Relaxed structures: Tl2BiO5

A uniaxial stress strained Tl2BiO5 along [100]. Positive strain is tensile. Indices refer to the conventional cell of the ordered crystal (C2/c). The atoms and the rest of the lattice relaxed, so that the only stress is the imposed one.

Tl2BiO5 (C2/c), -0.75% uniaxial strain along [100], relaxed in r2SCAN (VASP):
{"group": "C2/c", "cell": {"a": 11.453, "b": 5.813, "c": 7.81, "beta": 110.2}, "sites": [["Bi", "4a", 0, 0, 0], ["O", "4e", 0, 0.1894, 0.75], ["O", "8f", 0.078, 0.3327, 0.4483], ["O", "8f", 0.1805, 0.1532, 0.1459], ["Tl", "8f", 0.1379, 0.4989, 0.2289]]}

Tl2BiO5 (C2/c), -0.75% uniaxial strain along [100], relaxed in PBEsol (VASP):
{"group": "C2/c", "cell": {"a": 11.352, "b": 5.825, "c": 7.825, "beta": 109.98}, "sites": [["Bi", "4a", 0, 0, 0], ["O", "4e", 0, 0.1912, 0.25], ["O", "8f", 0.0763, 0.3333, 0.9451], ["O", "8f", 0.182, 0.1514, 0.646], ["Tl", "8f", 0.1363, 0.4973, 0.7231]]}

Tl2BiO5 (C2/c), -1.5% uniaxial strain along [100], relaxed in r2SCAN (VASP):
{"group": "C2/c", "cell": {"a": 11.366, "b": 5.828, "c": 7.813, "beta": 109.68}, "sites": [["Bi", "4a", 0, 0, 0], ["O", "4e", 0, 0.1891, 0.25], ["O", "8f", 0.0778, 0.3327, 0.9467], ["O", "8f", 0.1811, 0.1524, 0.6449], ["Tl", "8f", 0.1376, 0.4982, 0.7252]]}

Tl2BiO5 (C2/c), -1.5% uniaxial strain along [100], relaxed in PBEsol (VASP):
{"group": "C2/c", "cell": {"a": 11.267, "b": 5.837, "c": 7.827, "beta": 109.47}, "sites": [["Bi", "4a", 0, 0, 0], ["O", "4e", 0, 0.1908, 0.25], ["O", "8f", 0.0763, 0.3331, 0.9439], ["O", "8f", 0.1826, 0.151, 0.6446], ["Tl", "8f", 0.1363, 0.4968, 0.72]]}

Tl2BiO5 (C2/c), -2.25% uniaxial strain along [100], relaxed in r2SCAN (VASP):
{"group": "C2/c", "cell": {"a": 11.279, "b": 5.843, "c": 7.815, "beta": 109.16}, "sites": [["Bi", "4a", 0, 0, 0], ["O", "4e", 0, 0.1888, 0.25], ["O", "8f", 0.0776, 0.3327, 0.9452], ["O", "8f", 0.1818, 0.1515, 0.6437], ["Tl", "8f", 0.1374, 0.4976, 0.7217]]}

Tl2BiO5 (C2/c), -2.25% uniaxial strain along [100], relaxed in PBEsol (VASP):
{"group": "C2/c", "cell": {"a": 11.181, "b": 5.85, "c": 7.827, "beta": 108.94}, "sites": [["Bi", "4a", 0, 0, 0], ["O", "4e", 0, 0.1904, 0.25], ["O", "8f", 0.0763, 0.333, 0.9426], ["O", "8f", 0.1833, 0.1504, 0.6433], ["Tl", "8f", 0.1363, 0.4963, 0.7168]]}

Tl2BiO5 (C2/c), -2.25% uniaxial strain along [100], other dimensions held, relaxed in r2SCAN (VASP):
{"group": "C2/c", "cell": {"a": 11.28, "b": 5.796, "c": 7.783, "beta": 110.2}, "sites": [["Bi", "4a", 0, 0, 0], ["O", "4e", 0, 0.1884, 0.75], ["O", "8f", 0.0788, 0.332, 0.4472], ["O", "8f", 0.1816, 0.156, 0.1428], ["Tl", "8f", 0.1375, 0.4992, 0.2267]]}

Tl2BiO5 (C2/c), -2.25% uniaxial strain along [100], other dimensions held, relaxed in PBEsol (VASP):
{"group": "C2/c", "cell": {"a": 11.181, "b": 5.811, "c": 7.802, "beta": 110.05}, "sites": [["Bi", "4a", 0, 0, 0], ["O", "4e", 0, 0.1898, 0.25], ["O", "8f", 0.0774, 0.3324, 0.9442], ["O", "8f", 0.1832, 0.1546, 0.6424], ["Tl", "8f", 0.136, 0.4975, 0.7211]]}
